Relaxed structures: YZrN2

In YZrN2, every N atom was replaced by C, O or P. Each began in the structure of YZrN2, and the atoms and the lattice relaxed within its symmetry.

YZrN2 (P4/mmm), relaxed in OFR2 (VASP):
{"group": "P4/mmm", "cell": {"a": 3.327, "c": 4.697}, "sites": [["N", "1b", 0, 0, 0.5], ["N", "1c", 0.5, 0.5, 0], ["Y", "1a", 0, 0, 0], ["Zr", "1d", 0.5, 0.5, 0.5]]}

YZrN2 (P4/mmm), relaxed in r2SCAN+D3(BJ) (our DFT code):
{"group": "P4/mmm", "cell": {"a": 3.332, "c": 4.704}, "sites": [["N", "1b", 0, 0, 0.5], ["N", "1c", 0.5, 0.5, 0], ["Y", "1a", 0, 0, 0], ["Zr", "1d", 0.5, 0.5, 0.5]]}

YZrN2 (P4/mmm), relaxed in vdW-DF-cx (SIESTA):
{"group": "P4/mmm", "cell": {"a": 3.331, "c": 4.698}, "sites": [["N", "1b", 0, 0, 0.5], ["N", "1c", 0.5, 0.5, 0], ["Y", "1a", 0, 0, 0], ["Zr", "1d", 0.5, 0.5, 0.5]]}

YZrC2 (P4/mmm), relaxed in PBEsol (our DFT code):
{"group": "P4/mmm", "cell": {"a": 3.411, "c": 4.835}, "sites": [["C", "1b", 0, 0, 0.5], ["C", "1c", 0.5, 0.5, 0], ["Y", "1a", 0, 0, 0], ["Zr", "1d", 0.5, 0.5, 0.5]]}

YZrC2 (P4/mmm), relaxed in LDA (GPAW):
{"group": "P4/mmm", "cell": {"a": 3.383, "c": 4.796}, "sites": [["C", "1b", 0, 0, 0.5], ["C", "1c", 0.5, 0.5, 0], ["Y", "1a", 0, 0, 0], ["Zr", "1d", 0.5, 0.5, 0.5]]}

YZrC2 (P4/mmm), relaxed in OFR2 (VASP):
{"group": "P4/mmm", "cell": {"a": 3.427, "c": 4.858}, "sites": [["C", "1b", 0, 0, 0.5], ["C", "1c", 0.5, 0.5, 0], ["Y", "1a", 0, 0, 0], ["Zr", "1d", 0.5, 0.5, 0.5]]}

YZrC2 (P4/mmm), relaxed in r2SCAN+D3(BJ) (our DFT code):
{"group": "P4/mmm", "cell": {"a": 3.434, "c": 4.87}, "sites": [["C", "1b", 0, 0, 0.5], ["C", "1c", 0.5, 0.5, 0], ["Y", "1a", 0, 0, 0], ["Zr", "1d", 0.5, 0.5, 0.5]]}

YZrC2 (P4/mmm), relaxed in vdW-DF-cx (SIESTA):
{"group": "P4/mmm", "cell": {"a": 3.423, "c": 4.85}, "sites": [["C", "1b", 0, 0, 0.5], ["C", "1c", 0.5, 0.5, 0], ["Y", "1a", 0, 0, 0], ["Zr", "1d", 0.5, 0.5, 0.5]]}

YZrO2 (P4/mmm), unstable to distortion according to a learned potential, relaxed in PBEsol (our DFT code):
{"group": "P4/mmm", "cell": {"a": 3.282, "c": 4.649}, "sites": [["O", "1b", 0, 0, 0.5], ["O", "1c", 0.5, 0.5, 0], ["Y", "1a", 0, 0, 0], ["Zr", "1d", 0.5, 0.5, 0.5]]}

YZrO2 (P4/mmm), unstable to distortion according to a learned potential, relaxed in LDA (GPAW):
{"group": "P4/mmm", "cell": {"a": 3.245, "c": 4.595}, "sites": [["O", "1b", 0, 0, 0.5], ["O", "1c", 0.5, 0.5, 0], ["Y", "1a", 0, 0, 0], ["Zr", "1d", 0.5, 0.5, 0.5]]}

YZrO2 (P4/mmm), unstable to distortion according to a learned potential, relaxed in OFR2 (VASP):
{"group": "P4/mmm", "cell": {"a": 3.292, "c": 4.665}, "sites": [["O", "1b", 0, 0, 0.5], ["O", "1c", 0.5, 0.5, 0], ["Y", "1a", 0, 0, 0], ["Zr", "1d", 0.5, 0.5, 0.5]]}

YZrO2 (P4/mmm), unstable to distortion according to a learned potential, relaxed in r2SCAN+D3(BJ) (our DFT code):
{"group": "P4/mmm", "cell": {"a": 3.297, "c": 4.674}, "sites": [["O", "1b", 0, 0, 0.5], ["O", "1c", 0.5, 0.5, 0], ["Y", "1a", 0, 0, 0], ["Zr", "1d", 0.5, 0.5, 0.5]]}

YZrO2 (P4/mmm), unstable to distortion according to a learned potential, relaxed in vdW-DF-cx (SIESTA):
{"group": "P4/mmm", "cell": {"a": 3.298, "c": 4.672}, "sites": [["O", "1b", 0, 0, 0.5], ["O", "1c", 0.5, 0.5, 0], ["Y", "1a", 0, 0, 0], ["Zr", "1d", 0.5, 0.5, 0.5]]}

YZrP2 (P4/mmm), relaxed in PBEsol (our DFT code):
{"group": "P4/mmm", "cell": {"a": 3.827, "c": 5.377}, "sites": [["P", "1b", 0, 0, 0.5], ["P", "1c", 0.5, 0.5, 0], ["Y", "1a", 0, 0, 0], ["Zr", "1d", 0.5, 0.5, 0.5]]}

YZrP2 (P4/mmm), relaxed in LDA (GPAW):
{"group": "P4/mmm", "cell": {"a": 3.797, "c": 5.341}, "sites": [["P", "1b", 0, 0, 0.5], ["P", "1c", 0.5, 0.5, 0], ["Y", "1a", 0, 0, 0], ["Zr", "1d", 0.5, 0.5, 0.5]]}

YZrP2 (P4/mmm), relaxed in OFR2 (VASP):
{"group": "P4/mmm", "cell": {"a": 3.847, "c": 5.409}, "sites": [["P", "1b", 0, 0, 0.5], ["P", "1c", 0.5, 0.5, 0], ["Y", "1a", 0, 0, 0], ["Zr", "1d", 0.5, 0.5, 0.5]]}

YZrP2 (P4/mmm), relaxed in r2SCAN+D3(BJ) (our DFT code):
{"group": "P4/mmm", "cell": {"a": 3.854, "c": 5.419}, "sites": [["P", "1b", 0, 0, 0.5], ["P", "1c", 0.5, 0.5, 0], ["Y", "1a", 0, 0, 0], ["Zr", "1d", 0.5, 0.5, 0.5]]}

YZrP2 (P4/mmm), relaxed in vdW-DF-cx (SIESTA):
{"group": "P4/mmm", "cell": {"a": 3.844, "c": 5.403}, "sites": [["P", "1b", 0, 0, 0.5], ["P", "1c", 0.5, 0.5, 0], ["Y", "1a", 0, 0, 0], ["Zr", "1d", 0.5, 0.5, 0.5]]}

YZrC2 (P4/mmm), held on the lattice of YZrN2, relaxed in r2SCAN (our DFT code):
{"group": "P4/mmm", "cell": {"a": 3.343, "c": 4.72}, "sites": [["C", "1b", 0, 0, 0.5], ["C", "1c", 0.5, 0.5, 0], ["Y", "1a", 0, 0, 0], ["Zr", "1d", 0.5, 0.5, 0.5]]}

YZrC2 (P4/mmm), held on the lattice of YZrN2, relaxed in PBEsol (our DFT code):
{"group": "P4/mmm", "cell": {"a": 3.317, "c": 4.682}, "sites": [["C", "1b", 0, 0, 0.5], ["C", "1c", 0.5, 0.5, 0], ["Y", "1a", 0, 0, 0], ["Zr", "1d", 0.5, 0.5, 0.5]]}

YZrC2 (P4/mmm), held on the lattice of YZrN2, relaxed in LDA (GPAW):
{"group": "P4/mmm", "cell": {"a": 3.286, "c": 4.639}, "sites": [["C", "1b", 0, 0, 0.5], ["C", "1c", 0.5, 0.5, 0], ["Y", "1a", 0, 0, 0], ["Zr", "1d", 0.5, 0.5, 0.5]]}

YZrC2 (P4/mmm), held on the lattice of YZrN2, relaxed in OFR2 (VASP):
{"group": "P4/mmm", "cell": {"a": 3.327, "c": 4.697}, "sites": [["C", "1b", 0, 0, 0.5], ["C", "1c", 0.5, 0.5, 0], ["Y", "1a", 0, 0, 0], ["Zr", "1d", 0.5, 0.5, 0.5]]}

YZrC2 (P4/mmm), held on the lattice of YZrN2, relaxed in r2SCAN+D3(BJ) (our DFT code):
{"group": "P4/mmm", "cell": {"a": 3.332, "c": 4.704}, "sites": [["C", "1b", 0, 0, 0.5], ["C", "1c", 0.5, 0.5, 0], ["Y", "1a", 0, 0, 0], ["Zr", "1d", 0.5, 0.5, 0.5]]}

YZrC2 (P4/mmm), held on the lattice of YZrN2, relaxed in vdW-DF-cx (SIESTA):
{"group": "P4/mmm", "cell": {"a": 3.331, "c": 4.697}, "sites": [["C", "1b", 0, 0, 0.5], ["C", "1c", 0.5, 0.5, 0], ["Y", "1a", 0, 0, 0], ["Zr", "1d", 0.5, 0.5, 0.5]]}
